Monoclinic Ir5RhCo8 from first principles

This crystal was modelled from Ir3Co4 (Imm2; itself made from Co by substitution) by replacing 16.7% of the Ir by Rh in an ordered pattern.

The geometry is from PBEsol (420 eV cutoff) under symmetry constraints. Single-point runs followed with the hybrid HSE06. Values from the machine-learned potential MACE-MPA-0 follow a separate relaxation.

Computing times, on virtual CPUs of a shared AMD EPYC server
Method | k-points | One run
PBEsol | 7×8×7 | 4.1 min on 4 CPUs
r2SCAN | 7×8×7 | 2 min on 8 CPUs
HSE06 | 7×8×7 | 7.8 min on 16 CPUs
MACE-MPA-0 | n/a | under 1 s on 1 CPU
One run is the wall time to compute the 14-atom cell from scratch, at fixed geometry with those k-points, plus any analysis of its bands, orbitals and charges, which differs between methods.

HSE06 tends to make a metal's bands too wide and its moments too large, so a GGA is often nearer to measurement. Bulk Ir5RhCo8 was computed with parallel spins. At its relaxed geometry under PBEsol, the lower of two antiparallel starts ends within 15 meV per magnetic atom, so the true order is left open.

Method | Formation energy (eV/atom) | Spin moment per atom (μB) | Volume per atom (Å³) | Bulk modulus (GPa)
PBEsol | 0.058 | 0.82 | 12.04 | n/a
HSE06 | n/a | 1.32 | n/a | n/a
MACE-MPA-0 | 0.051 | n/a | 12.68 | 261

It has no band gap in PBEsol, and the states at the Fermi level are mainly Co d and Ir d. It has none in HSE06 either.

At 0 K, MACE-MPA-0 finds no imaginary vibration in a supercell of 56 atoms. In PBEsol it is unstable against its elements.

Monoclinic, C2 (No. 5), with a = 4.441 Å, b = 17.962 Å, c = 4.441 Å, β = 107.9°
Co 2a (0, 0.9933, 0), 2b (0, 0.4935, 1/2), 2b (0, 0.9282, 1/2), 2a (0, 0.4278, 0), 2a (0, 0.8611, 0), 2b (0, 0.3610, 1/2), 2a (0, 0.7172, 0), 2b (0, 0.2173, 1/2)
Rh 2b (0, 0.7894, 1/2)
Ir 2a (0, 0.2896, 0), 2b (0, 0.6439, 1/2), 2a (0, 0.1448, 0), 2a (0, 0.5663, 0), 2b (0, 0.0666, 1/2)